Relaxed structures: Ge2NI

In a sheet of Ge2NI, every I atom was replaced by Cl or Br. Each began in the structure of Ge2NI, and the atoms and the in-plane lattice relaxed within its symmetry.

A sheet of Ge2NI, unstable to distortion according to a learned potential, relaxed in PBE (VASP):
8
Lattice="3.773 0 0 0 5.1514 0 0 0 19.8384" pbc="T T F"
I 0 4.92 6.369
Ge 1.886 1.664 7.346
Ge 0 2.407 9.218
N 1.886 1.312 9.429
N 0 3.888 10.409
Ge 1.886 4.982 10.621
Ge 0 4.24 12.492
I 1.886 2.344 13.47

A sheet of Ge2NCl, relaxed in PBE (VASP):
8
Lattice="3.356 0 0 0 5.1837 0 0 0 19.6036" pbc="T T F"
Cl 0 4.966 6.564
Ge 1.678 1.564 7.06
Ge 0 2.523 9.038
N 1.678 1.315 9.237
N 0 3.907 10.366
Ge 1.678 5.115 10.566
Ge 0 4.156 12.543
Cl 1.678 2.374 13.04

A sheet of Ge2NBr, relaxed in PBE (VASP):
8
Lattice="3.508 0 0 0 5.1956 0 0 0 19.7184" pbc="T T F"
Br 0 4.952 6.501
Ge 1.754 1.616 7.174
Ge 0 2.499 9.118
N 1.754 1.324 9.322
N 0 3.922 10.397
Ge 1.754 5.097 10.6
Ge 0 4.214 12.544
Br 1.754 2.354 13.218

A sheet of Ge2NBr, held on the lattice of Ge2NI, relaxed in PBE (VASP):
8
Lattice="3.7716 0 0 0 5.1519 0 0 0 19.8384" pbc="T T F"
Br 0 4.93 6.68
Ge 1.886 1.558 7.348
Ge 0 2.491 9.178
N 1.886 1.325 9.4
N 0 3.901 10.438
Ge 1.886 5.067 10.66
Ge 0 4.134 12.491
Br 1.886 2.354 13.158
